Relaxed structures: Ni6CuAl5

The amount of Fe in Ni6CuAl5 was varied, by putting it in place of one Ni atom (next to 6 Al, 2 Cu and 6 Ni) in cells of 24 and 12 atoms. In each cell the atoms and the lattice relaxed.

Ni6CuAl5 (Immm), relaxed in HISS:
{"group": "Immm", "cell": {"a": 3.98, "b": 5.79, "c": 11.967}, "sites": [["Al", "2c", 0, 0, 0.5], ["Al", "4i", 0, 0, 0.1601], ["Al", "4j", 0, 0.5, 0.1684], ["Cu", "2b", 0, 0.5, 0.5], ["Ni", "4g", 0, 0.2624, 0], ["Ni", "8l", 0, 0.244, 0.3296]]}

Ni6CuAl5 (Immm), relaxed in HSE06:
{"group": "Immm", "cell": {"a": 3.996, "b": 5.816, "c": 12.015}, "sites": [["Al", "2c", 0, 0, 0.5], ["Al", "4i", 0, 0, 0.1603], ["Al", "4j", 0, 0.5, 0.1684], ["Cu", "2b", 0, 0.5, 0.5], ["Ni", "4g", 0, 0.2618, 0], ["Ni", "8l", 0, 0.2444, 0.3299]]}

Fe substituting for Ni (next to 6 Al, 2 Cu and 6 Ni) in Ni6CuAl5 (Immm), 8.33% Fe, spin-polarized, relaxed in PBEsol:
24
Lattice="-1.9987 -2.8895 -5.9989 1.9987 2.8895 -5.9989 3.9953 -5.7775 0" pbc="T T T"
Al -0.002 -0.005 -10.075
Ni 2.002 -4.306 -9.982
Ni 2 -1.453 -9.978
Ni 3.995 -4.352 -8.055
Al 2 -5.766 -8.01
Ni -0.003 -1.437 -8.03
Al 1.996 -0.012 -7.995
Al 2.002 -2.883 -7.944
Ni 1.993 -7.153 -5.999
Ni 2.001 -4.363 -5.999
Cu -0.017 -2.887 -5.999
Cu 4.009 -2.898 -5.999
Fe 1.997 -1.435 -5.999
Al 0.009 -0.003 -5.999
Al 3.985 0.006 -5.999
Ni 1.994 1.388 -5.999
Al 2.002 -2.883 -4.053
Al 2 -5.766 -3.988
Ni -0.003 -1.437 -3.968
Al 1.996 -0.012 -4.002
Ni 3.995 -4.352 -3.942
Ni 2.002 -4.306 -2.016
Ni 2 -1.453 -2.02
Al -0.002 -0.005 -1.923

Fe substituting for Ni (next to 6 Al, 2 Cu and 6 Ni) in Ni6CuAl5 (Immm), 8.33% Fe, spin-polarized, relaxed in HISS (doubtful):
24
Lattice="-2.0068 -2.9049 -6.0143 2.0068 2.9049 -6.0143 3.9987 -5.7994 0" pbc="T T T"
Al 0.005 0.009 -10.092
Ni 2.006 -4.311 -9.967
Ni 1.992 -1.487 -9.988
Ni 4.01 -4.375 -8.051
Ni -0.005 -1.403 -8.084
Al 1.997 -5.8 -8.046
Al 1.991 -2.919 -7.974
Al 2.007 0.001 -8.049
Ni 1.993 -7.202 -6.014
Al 0.04 -5.759 -6.014
Al 3.972 -5.799 -6.014
Ni 2.022 -4.421 -6.014
Cu -0.036 -2.922 -6.014
Cu 4.011 -2.879 -6.014
Fe 1.986 -1.439 -6.014
Ni 1.983 1.395 -6.014
Al 1.991 -2.919 -4.054
Al 1.997 -5.8 -3.982
Ni 4.01 -4.375 -3.978
Al 2.007 0.001 -3.979
Ni -0.005 -1.403 -3.945
Ni 2.006 -4.311 -2.062
Ni 1.992 -1.487 -2.04
Al 0.005 0.009 -1.936

Fe substituting for Ni (next to 6 Al, 2 Cu and 6 Ni) in Ni6CuAl5 (Immm), 16.7% Fe, spin-polarized, relaxed in PBEsol:
12
Lattice="-4.0327 0 0 0 5.6663 0 2.0164 -2.8331 -6.043" pbc="T T T"
Al -2.016 2.835 -4.086
Ni 0 -1.406 -4.013
Al -2.016 -0.001 -4.044
Ni 0 1.413 -3.972
Ni -2.016 4.246 -2.071
Al 0 0.002 -1.957
Ni -2.016 1.427 -2.03
Al 0 2.832 -1.999
Fe 0 1.435 0
Al -2.016 2.837 0
Ni 0 4.227 0
Cu -2.016 5.651 0

Fe substituting for Ni (next to 6 Al, 2 Cu and 6 Ni) in Ni6CuAl5 (Immm), 16.7% Fe, spin-polarized, relaxed in HISS (doubtful):
12
Lattice="-3.9292 0 0 0 6.0554 0 1.9646 -3.0277 -5.9332" pbc="T T T"
Al -1.965 2.987 -4.011
Ni 0 -1.464 -3.915
Al -1.965 0.027 -3.914
Ni 0 1.476 -3.902
Ni -1.965 1.564 -2.018
Al 0 3.054 -2.019
Ni -1.965 4.504 -2.031
Al 0 -0.04 -1.922
Fe 0 1.535 0
Al -1.965 3.099 0
Ni 0 4.47 0
Cu -1.965 6.037 0

Fe substituting for Ni (next to 6 Al, 2 Cu and 6 Ni) in Ni6CuAl5 (Immm), 16.7% Fe, spin-polarized, relaxed in HSE06 (doubtful):
12
Lattice="-3.9343 0 0 0 6.1109 0 1.9671 -3.0555 -5.9323" pbc="T T T"
Al -1.967 3.017 -4.011
Ni 0 -1.482 -3.925
Al -1.967 0.026 -3.917
Ni 0 1.494 -3.901
Ni -1.967 1.573 -2.008
Al 0 3.081 -2.015
Ni -1.967 4.55 -2.031
Al 0 -0.038 -1.921
Fe 0 1.548 0
Al -1.967 3.123 0
Ni 0 4.514 0
Cu -1.967 6.093 0
